Relaxed structures: Au5Sb

In Au5Sb, one Sb atom in 4 was replaced by Si, Ge or Sn. All runs used one cell of 24 atoms, in which the atoms and the lattice relaxed.

Au5Sb (R32), relaxed in PBEsol (VASP):
{"group": "R32", "cell": {"a": 5.193, "c": 13.964}, "sites": [["Au", "6c", 0, 0, 0.3286], ["Au", "9e", 0, 0.6787, 0.5], ["Sb", "3a", 0, 0, 0]]}

Si substituting for Sb in Au5Sb (R32), 1 in 4, relaxed in PBEsol (VASP):
24
Lattice="-0.0343 -5.9777 -4.6718 -5.0854 2.9853 -4.7044 5.1156 3.0424 -4.7015" pbc="T T T"
Au -1.302 -0.254 -12.115
Au 0.76 1.599 -11.735
Au -0.106 -0.022 -9.534
Au -2.606 -1.482 -9.365
Au -0.069 3.129 -9.38
Si -4.832 -2.813 -9.304
Sb 2.506 1.666 -9.291
Au 2.444 -1.431 -9.155
Au 1.102 -4.294 -7.079
Au 3.425 0.157 -7.081
Au 0.702 1.354 -7.104
Au -1.731 2.925 -7.088
Au -1.894 -2.968 -6.965
Au 0.663 -1.432 -6.957
Au -1.81 -0.002 -7.037
Au 1.131 4.187 -6.972
Sb 2.57 -1.509 -4.863
Au 2.467 1.494 -4.865
Au -0.108 -3.124 -4.77
Au -2.779 1.614 -4.737
Sb -0.017 2.988 -4.668
Au -0.196 0.079 -4.568
Au 0.835 -1.518 -2.469
Au -1.271 0.221 -1.903

Ge substituting for Sb in Au5Sb (R32), 1 in 4, relaxed in PBEsol (VASP):
{"group": "R32", "cell": {"a": 10.244, "c": 14.128}, "sites": [["Au", "6c", 0, 0, 0.329], ["Au", "9e", 0, 0.1627, 0.5], ["Au", "9e", 0, 0.6637, 0.5], ["Au", "18f", 0.0047, 0.5036, 0.6705], ["Au", "18f", 0.0067, 0.1693, 0.8358], ["Ge", "3a", 0, 0, 0], ["Sb", "9d", 0, 0.4961, 0]]}

Sn substituting for Sb in Au5Sb (R32), 1 in 4, relaxed in PBEsol (VASP):
{"group": "R32", "cell": {"a": 10.292, "c": 14.145}, "sites": [["Au", "6c", 0, 0, 0.3288], ["Au", "9e", 0, 0.1616, 0.5], ["Au", "9e", 0, 0.6619, 0.5], ["Au", "18f", 0.0015, 0.5011, 0.6708], ["Au", "18f", 0.0051, 0.1709, 0.8339], ["Sb", "9d", 0, 0.4992, 0], ["Sn", "3a", 0, 0, 0]]}
